Tetragonal CaRhN from first principles

The starting structure is a calculated one from the Alexandria database (agm002164313).

Method
Our DFT code relaxed the cell in r2SCAN, with our DFT code's soft PAW datasets, plane waves to 500 eV, Gaussian smearing of 0.1 eV. A copy was also relaxed with the hybrid HSE06 (our DFT code), PBEsol (our DFT code) and the machine-learned potential PET-OMAD-S.

Computing times, on virtual CPUs of a shared AMD EPYC server
Method | k-points | One run
r2SCAN (our DFT code) | 9×9×5 | 29 s on 1 CPU
r2SCAN (VASP) | 9×9×5 | not given
PBEsol (our DFT code) | 9×9×5 | 13 s on 1 CPU
SCAN+rVV10 (VASP) | 9×9×5 | not given
r2SCAN+SOC (our DFT code) | 9×9×5 | 41 s on 1 CPU
HSE06 (our DFT code) | 7×7×4 | 41 s on 2 CPUs
HISS (our DFT code) | 7×7×4 | 48 s on 2 CPUs
PET-OMAD-S | n/a | under 1 s on 1 CPU
PBEsol+DMFT (w2dynamics) | 12×12×8 | not given
One run is the wall time to compute the 6-atom cell from scratch, at fixed geometry with those k-points, plus any analysis of its bands, orbitals and charges, which differs between methods. DMFT's k-points and times are for primitive cells, which can have fewer atoms, and one run covers its bands and all the iterations of its loop.

HSE06 tends to make a metal's bands too wide and its moments too large, so a GGA is often nearer to measurement. The density of states is a broadened average over interpolated bands, and can be 20% or more from the value at the Fermi level itself.

Structure
The crystal is tetragonal (P42/mmc). Its primitive cell in extended XYZ format, in Å:
6
Lattice="3.7433 0 0 0 3.7433 0 0 0 6.868" pbc="T T T"
N 0 1.872 0
N 1.872 0 3.434
Ca 0 0 1.717
Ca 0 0 5.151
Rh 1.872 1.872 0
Rh 1.872 1.872 3.434

Stability
At 0 K, PBEsol finds no imaginary vibration at the zone centre, though PET-OMAD-S finds it unstable, with imaginary vibration in a supercell of 48 atoms (down to 87i cm⁻¹).

Properties
Formation energy (eV/atom): r2SCAN gives −0.721, HSE06 gives −0.620, PBEsol gives −0.675, PET-OMAD-S gives −0.641
Volume per atom (Å³): r2SCAN gives 16.04, HSE06 gives 16.29, PBEsol gives 15.59, PET-OMAD-S gives 15.43
Bulk modulus (GPa): HSE06 gives 110, PBEsol gives 109, PET-OMAD-S gives 99
Density of states at E_F (states/eV per atom): r2SCAN gives 0.42, HSE06 gives 0.30, PBEsol gives 0.45
Shear modulus (GPa): HSE06 gives 56, PBEsol gives 55, PET-OMAD-S gives 48
Debye temperature from elasticity (K): HSE06 gives 424, PBEsol gives 416, PET-OMAD-S gives 391

It has no band gap in r2SCAN. It has none in HSE06 or HISS either. Dynamical mean-field theory (PBEsol+DMFT in w2dynamics; U = 4.5 eV and J = 0.67 eV on Rh d; a static U of 6 eV on N p) describes the paramagnet at 600 K. Such results depend on U and J, and some true Mott insulators stay metals. The paramagnet is a Fermi liquid. It has a mass enhancement of 1.1 and no large unscreened d moment.